Relaxed structures: BaNiO3

Films of BaNiO3 with (11-20) faces were cut to different thicknesses. Each has the bulk's composition, and bare surfaces. The in-plane lattice was held at the bulk's, and all atoms relaxed.

The (11-20) surface of BaNiO3 (P63/mmc), 5.6 Å film, relaxed in HSE06:
20
Lattice="9.7781 0 0 0 4.7743 0 0 0 18.2796" pbc="T T F"
O 4.202 1.194 6.787
O 5.576 3.581 6.787
Ba 1.864 1.194 7.793
Ba 7.914 3.581 7.793
Ni 4.889 0 7.958
O 6.319 1.194 7.958
Ni 4.889 2.387 7.958
O 3.459 3.581 7.958
O 9.04 1.194 9.026
O 0.738 3.581 9.026
O 4.151 1.194 9.254
O 5.627 3.581 9.254
Ni 0 0 10.322
O 1.43 1.194 10.321
Ni 0 2.387 10.322
O 8.348 3.581 10.321
Ba 6.753 1.194 10.487
Ba 3.025 3.581 10.487
O 9.091 1.194 11.492
O 0.687 3.581 11.492

The (11-20) surface of BaNiO3 (P63/mmc), 5.6 Å film, relaxed in PBEsol:
20
Lattice="9.6742 0 0 0 4.7776 0 0 0 18.2796" pbc="T T F"
O 4.153 1.194 6.762
O 5.521 3.583 6.762
Ba 1.831 1.194 7.812
Ba 7.843 3.583 7.812
Ni 4.837 0 7.945
O 6.286 1.194 7.945
Ni 4.837 2.389 7.945
O 3.388 3.583 7.945
O 8.927 1.194 9.017
O 0.747 3.583 9.017
O 4.09 1.194 9.262
O 5.584 3.583 9.262
Ni 0 0 10.335
O 1.449 1.194 10.335
Ni 0 2.389 10.335
O 8.225 3.583 10.335
Ba 6.668 1.194 10.467
Ba 3.006 3.583 10.467
O 8.991 1.194 11.518
O 0.684 3.583 11.518

The (11-20) surface of BaNiO3 (P63/mmc), 5.6 Å film, relaxed in r2SCAN:
20
Lattice="9.7852 0 0 0 4.7792 0 0 0 18.2796" pbc="T T F"
O 4.205 1.195 6.762
O 5.58 3.584 6.762
Ba 1.855 1.195 7.786
Ba 7.93 3.584 7.786
Ni 4.893 0 7.945
O 6.34 1.195 7.947
Ni 4.893 2.39 7.945
O 3.446 3.584 7.947
O 9.039 1.195 9.023
O 0.746 3.584 9.023
O 4.146 1.195 9.257
O 5.639 3.584 9.257
Ni 0 0 10.335
O 1.447 1.195 10.332
Ni 0 2.39 10.335
O 8.338 3.584 10.332
Ba 6.748 1.195 10.494
Ba 3.037 3.584 10.494
O 9.098 1.195 11.517
O 0.688 3.584 11.517

The (11-20) surface of BaNiO3 (P63/mmc), 5.6 Å film, relaxed in r2SCAN+rVV10:
20
Lattice="9.727 0 0 0 4.7585 0 0 0 18.2796" pbc="T T F"
O 4.178 1.19 6.754
O 5.549 3.569 6.754
Ba 1.834 1.19 7.79
Ba 7.893 3.569 7.79
Ni 4.863 0 7.937
O 6.311 1.19 7.94
Ni 4.863 2.379 7.937
O 3.416 3.569 7.94
O 8.981 1.19 9.028
O 0.746 3.569 9.028
O 4.117 1.19 9.252
O 5.61 3.569 9.252
Ni 0 0 10.342
O 1.448 1.19 10.34
Ni 0 2.379 10.342
O 8.279 3.569 10.34
Ba 6.697 1.19 10.489
Ba 3.03 3.569 10.489
O 9.041 1.19 11.526
O 0.686 3.569 11.526

The (11-20) surface of BaNiO3 (P63/mmc), 8.4 Å film, relaxed in HSE06:
30
Lattice="9.7781 0 0 0 4.7743 0 0 0 21.0723" pbc="T T F"
O 4.174 1.194 6.579
O 5.604 3.581 6.579
Ni 4.889 0 7.733
Ni 4.889 2.387 7.733
O 6.33 1.194 7.768
O 3.448 3.581 7.768
Ba 1.927 1.194 7.854
Ba 7.851 3.581 7.854
O 4.153 1.194 9.018
O 5.625 3.581 9.018
O 9.083 1.194 9.287
O 0.695 3.581 9.287
Ni 0 0 10.536
O 1.42 1.194 10.536
Ba 6.414 1.194 10.536
Ni 0 2.387 10.536
Ba 3.364 3.581 10.536
O 8.358 3.581 10.536
O 9.083 1.194 11.786
O 0.695 3.581 11.786
O 4.153 1.194 12.055
O 5.625 3.581 12.055
Ba 1.927 1.194 13.218
Ba 7.851 3.581 13.218
Ni 4.889 0 13.339
O 6.33 1.194 13.304
Ni 4.889 2.387 13.339
O 3.448 3.581 13.304
O 4.174 1.194 14.493
O 5.604 3.581 14.493

The (11-20) surface of BaNiO3 (P63/mmc), 8.4 Å film, relaxed in PBEsol:
30
Lattice="9.6742 0 0 0 4.7776 0 0 0 21.0723" pbc="T T F"
O 4.125 1.194 6.586
O 5.549 3.583 6.586
Ni 4.837 0 7.753
O 6.298 1.194 7.786
Ni 4.837 2.389 7.753
O 3.376 3.583 7.786
Ba 1.892 1.194 7.879
Ba 7.782 3.583 7.879
O 4.096 1.194 9.057
O 5.578 3.583 9.057
O 8.971 1.194 9.27
O 0.703 3.583 9.27
Ni 0 0 10.536
O 1.437 1.194 10.536
Ba 6.353 1.194 10.536
Ni 0 2.389 10.536
Ba 3.321 3.583 10.536
O 8.238 3.583 10.536
O 8.971 1.194 11.802
O 0.703 3.583 11.802
O 4.096 1.194 12.015
O 5.578 3.583 12.015
Ba 1.892 1.194 13.193
Ba 7.782 3.583 13.193
Ni 4.837 0 13.32
O 6.298 1.194 13.287
Ni 4.837 2.389 13.32
O 3.376 3.583 13.287
O 4.125 1.194 14.486
O 5.549 3.583 14.486

The (11-20) surface of BaNiO3 (P63/mmc), 8.4 Å film, relaxed in r2SCAN:
30
Lattice="9.7852 0 0 0 4.7792 0 0 0 21.0723" pbc="T T F"
O 4.177 1.195 6.559
O 5.609 3.584 6.559
Ni 4.893 0 7.725
Ni 4.893 2.39 7.725
Ba 1.916 1.195 7.844
O 6.352 1.195 7.76
O 3.434 3.584 7.76
Ba 7.869 3.584 7.844
O 4.149 1.195 9.025
O 5.636 3.584 9.025
O 9.081 1.195 9.273
O 0.704 3.584 9.273
Ni 0 0 10.536
O 1.436 1.195 10.536
Ba 6.426 1.195 10.536
Ni 0 2.39 10.536
Ba 3.359 3.584 10.536
O 8.349 3.584 10.536
O 9.081 1.195 11.8
O 0.704 3.584 11.8
O 4.149 1.195 12.047
O 5.636 3.584 12.047
Ba 1.916 1.195 13.228
Ba 7.869 3.584 13.228
Ni 4.893 0 13.348
O 6.352 1.195 13.312
Ni 4.893 2.39 13.348
O 3.434 3.584 13.312
O 4.177 1.195 14.513
O 5.609 3.584 14.513

The (11-20) surface of BaNiO3 (P63/mmc), 8.4 Å film, relaxed in r2SCAN+rVV10:
30
Lattice="9.727 0 0 0 4.7585 0 0 0 21.0723" pbc="T T F"
O 4.15 1.19 6.567
O 5.577 3.569 6.567
Ni 4.863 0 7.734
Ni 4.863 2.379 7.734
O 6.324 1.19 7.767
O 3.403 3.569 7.767
Ba 1.893 1.19 7.851
Ba 7.834 3.569 7.851
O 4.12 1.19 9.035
O 5.607 3.569 9.035
O 9.022 1.19 9.272
O 0.705 3.569 9.272
Ni 0 0 10.536
O 1.436 1.19 10.536
Ba 6.39 1.19 10.536
Ni 0 2.379 10.536
Ba 3.337 3.569 10.536
O 8.291 3.569 10.536
O 9.022 1.19 11.801
O 0.705 3.569 11.801
O 4.12 1.19 12.037
O 5.607 3.569 12.037
Ba 1.893 1.19 13.222
Ba 7.834 3.569 13.222
Ni 4.863 0 13.338
O 6.324 1.19 13.305
Ni 4.863 2.379 13.338
O 3.403 3.569 13.305
O 4.15 1.19 14.506
O 5.577 3.569 14.506

The (11-20) surface of BaNiO3 (P63/mmc), 11.2 Å film, relaxed in HSE06:
40
Lattice="9.7781 0 0 0 4.7743 0 0 0 23.865" pbc="T T F"
O 4.194 1.194 6.642
O 5.585 3.581 6.642
Ni 4.889 0 7.809
Ba 1.925 1.194 7.806
O 6.325 1.194 7.844
Ni 4.889 2.387 7.809
O 3.453 3.581 7.844
Ba 7.853 3.581 7.806
O 4.15 1.194 9.092
O 9.079 1.194 9.133
O 0.699 3.581 9.133
O 5.628 3.581 9.092
Ni 0 0 10.381
O 1.419 1.194 10.407
Ni 0 2.387 10.381
O 8.359 3.581 10.407
Ba 6.46 1.194 10.576
Ba 3.318 3.581 10.576
O 9.072 1.194 11.608
O 0.706 3.581 11.608
O 4.183 1.194 12.257
O 5.595 3.581 12.257
Ba 1.571 1.194 13.289
Ba 8.207 3.581 13.289
Ni 4.889 0 13.484
O 6.308 1.194 13.458
Ni 4.889 2.387 13.484
O 3.47 3.581 13.458
O 4.19 1.194 14.732
O 5.588 3.581 14.732
O 9.039 1.194 14.773
O 0.739 3.581 14.773
O 1.436 1.194 16.021
O 8.342 3.581 16.021
Ni 0 0 16.056
Ba 6.814 1.194 16.059
Ni 0 2.387 16.056
Ba 2.964 3.581 16.059
O 9.083 1.194 17.223
O 0.695 3.581 17.223

The (11-20) surface of BaNiO3 (P63/mmc), 11.2 Å film, relaxed in PBEsol:
40
Lattice="9.6742 0 0 0 4.7776 0 0 0 23.865" pbc="T T F"
O 4.145 1.194 6.655
O 5.529 3.583 6.655
Ni 4.837 0 7.834
Ba 1.89 1.194 7.847
Ni 4.837 2.389 7.834
Ba 7.784 3.583 7.847
O 6.293 1.194 7.869
O 3.382 3.583 7.869
O 4.091 1.194 9.138
O 8.962 1.194 9.145
O 0.712 3.583 9.145
O 5.583 3.583 9.138
Ni 0 0 10.407
O 1.435 1.194 10.432
Ni 0 2.389 10.407
O 8.239 3.583 10.432
Ba 6.396 1.194 10.585
Ba 3.278 3.583 10.585
O 8.964 1.194 11.65
O 0.71 3.583 11.65
O 4.127 1.194 12.215
O 5.547 3.583 12.215
Ba 1.559 1.194 13.28
Ba 8.115 3.583 13.28
O 6.273 1.194 13.433
O 3.402 3.583 13.433
Ni 4.837 0 13.458
Ni 4.837 2.389 13.458
O 4.125 1.194 14.72
O 8.928 1.194 14.727
O 0.746 3.583 14.727
O 5.55 3.583 14.72
Ni 0 0 16.031
O 1.455 1.194 15.996
Ba 6.727 1.194 16.018
Ni 0 2.389 16.031
Ba 2.947 3.583 16.018
O 8.219 3.583 15.996
O 8.982 1.194 17.21
O 0.692 3.583 17.21

The (11-20) surface of BaNiO3 (P63/mmc), 11.2 Å film, relaxed in r2SCAN:
40
Lattice="9.7852 0 0 0 4.7792 0 0 0 23.865" pbc="T T F"
O 4.196 1.195 6.618
O 5.59 3.584 6.618
Ni 4.893 0 7.795
Ba 1.915 1.195 7.796
O 6.346 1.195 7.831
Ni 4.893 2.39 7.795
O 3.439 3.584 7.831
Ba 7.871 3.584 7.796
O 4.146 1.195 9.095
O 9.074 1.195 9.126
O 0.711 3.584 9.126
O 5.639 3.584 9.095
Ni 0 0 10.387
O 1.435 1.195 10.412
Ni 0 2.39 10.387
O 8.35 3.584 10.412
Ba 6.47 1.195 10.574
Ba 3.316 3.584 10.574
O 9.073 1.195 11.629
O 0.712 3.584 11.629
O 4.181 1.195 12.236
O 5.604 3.584 12.236
Ba 1.577 1.195 13.291
Ba 8.208 3.584 13.291
Ni 4.893 0 13.478
O 6.328 1.195 13.453
Ni 4.893 2.39 13.478
O 3.458 3.584 13.453
O 4.181 1.195 14.739
O 5.604 3.584 14.739
O 9.039 1.195 14.77
O 0.746 3.584 14.77
O 1.453 1.195 16.035
O 8.332 3.584 16.035
Ni 0 0 16.07
Ba 6.807 1.195 16.069
Ni 0 2.39 16.07
Ba 2.978 3.584 16.069
O 9.088 1.195 17.247
O 0.697 3.584 17.247

The (11-20) surface of BaNiO3 (P63/mmc), 11.2 Å film, relaxed in r2SCAN+rVV10:
40
Lattice="9.727 0 0 0 4.7585 0 0 0 23.865" pbc="T T F"
O 4.168 1.19 6.629
O 5.559 3.569 6.629
Ni 4.863 0 7.808
Ba 1.892 1.19 7.811
O 6.318 1.19 7.841
Ni 4.863 2.379 7.808
O 3.409 3.569 7.841
Ba 7.835 3.569 7.811
O 4.117 1.19 9.109
O 9.014 1.19 9.141
O 0.713 3.569 9.141
O 5.61 3.569 9.109
Ni 0 0 10.402
O 1.435 1.19 10.426
Ni 0 2.379 10.402
O 8.291 3.569 10.426
Ba 6.433 1.19 10.578
Ba 3.294 3.569 10.578
O 9.016 1.19 11.645
O 0.711 3.569 11.645
O 4.152 1.19 12.22
O 5.575 3.569 12.22
Ba 1.57 1.19 13.287
Ba 8.157 3.569 13.287
O 6.299 1.19 13.439
O 3.428 3.569 13.439
Ni 4.863 0 13.463
Ni 4.863 2.379 13.463
O 4.151 1.19 14.724
O 5.576 3.569 14.724
O 8.98 1.19 14.756
O 0.747 3.569 14.756
O 1.454 1.19 16.024
O 8.273 3.569 16.024
Ni 0 0 16.057
Ba 6.756 1.19 16.054
Ni 0 2.379 16.057
Ba 2.971 3.569 16.054
O 9.032 1.19 17.236
O 0.695 3.569 17.236
